Relaxed structures: MgTe

Shear strain was applied to MgTe between [001] and [110]. The strain is the decrease of the right angle between them, in hundredths of a radian. Only the atoms relaxed in the strained cells.

MgTe (F-43m), +2.25% shear strain between [001] and [110], relaxed in r2SCAN (our DFT code):
{"group": "Cm", "cell": {"a": 7.835, "b": 4.572, "c": 4.572, "beta": 124.4}, "sites": [["Mg", "2a", 0.4999, 0.5, 0.0029], ["Te", "2a", 0.2501, 0, 0.7471]]}

MgTe (F-43m), +2.25% shear strain between [001] and [110], relaxed in PBEsol (Quantum ESPRESSO):
{"group": "Cm", "cell": {"a": 7.803, "b": 4.553, "c": 4.553, "beta": 124.4}, "sites": [["Mg", "2a", 0.4999, 0.5, 0.003], ["Te", "2a", 0.2501, 0, 0.747]]}

MgTe (F-43m), +2.25% shear strain between [001] and [110], relaxed in SCAN (GPAW):
{"group": "Cm", "cell": {"a": 7.821, "b": 4.564, "c": 4.564, "beta": 124.4}, "sites": [["Mg", "2a", 0.4999, 0.5, 0.0029], ["Te", "2a", 0.2501, 0, 0.747]]}

MgTe (F-43m), +4.5% shear strain between [001] and [110], relaxed in r2SCAN (our DFT code):
{"group": "Cm", "cell": {"a": 7.751, "b": 4.572, "c": 4.573, "beta": 123.54}, "sites": [["Mg", "2a", 0.4998, 0.5, 0.0057], ["Te", "2a", 0.2502, 0, 0.7443]]}

MgTe (F-43m), +4.5% shear strain between [001] and [110], relaxed in PBEsol (Quantum ESPRESSO):
{"group": "Cm", "cell": {"a": 7.719, "b": 4.553, "c": 4.554, "beta": 123.54}, "sites": [["Mg", "2a", 0.4998, 0.5, 0.0059], ["Te", "2a", 0.2502, 0, 0.7441]]}

MgTe (F-43m), +4.5% shear strain between [001] and [110], relaxed in SCAN (GPAW):
{"group": "Cm", "cell": {"a": 7.738, "b": 4.564, "c": 4.565, "beta": 123.54}, "sites": [["Mg", "2a", 0.4998, 0.5, 0.0058], ["Te", "2a", 0.2502, 0, 0.7442]]}

MgTe (F-43m), +6.75% shear strain between [001] and [110], relaxed in r2SCAN (our DFT code):
{"group": "Cm", "cell": {"a": 7.667, "b": 4.572, "c": 4.574, "beta": 122.67}, "sites": [["Mg", "2a", 0.4995, 0.5, 0.0084], ["Te", "2a", 0.2505, 0, 0.7416]]}

MgTe (F-43m), +6.75% shear strain between [001] and [110], relaxed in PBEsol (Quantum ESPRESSO):
{"group": "Cm", "cell": {"a": 7.636, "b": 4.553, "c": 4.556, "beta": 122.67}, "sites": [["Mg", "2a", 0.4995, 0.5, 0.0087], ["Te", "2a", 0.2505, 0, 0.7413]]}

MgTe (F-43m), +6.75% shear strain between [001] and [110], relaxed in SCAN (GPAW):
{"group": "Cm", "cell": {"a": 7.654, "b": 4.564, "c": 4.567, "beta": 122.67}, "sites": [["Mg", "2a", 0.4995, 0.5, 0.0085], ["Te", "2a", 0.2505, 0, 0.7415]]}
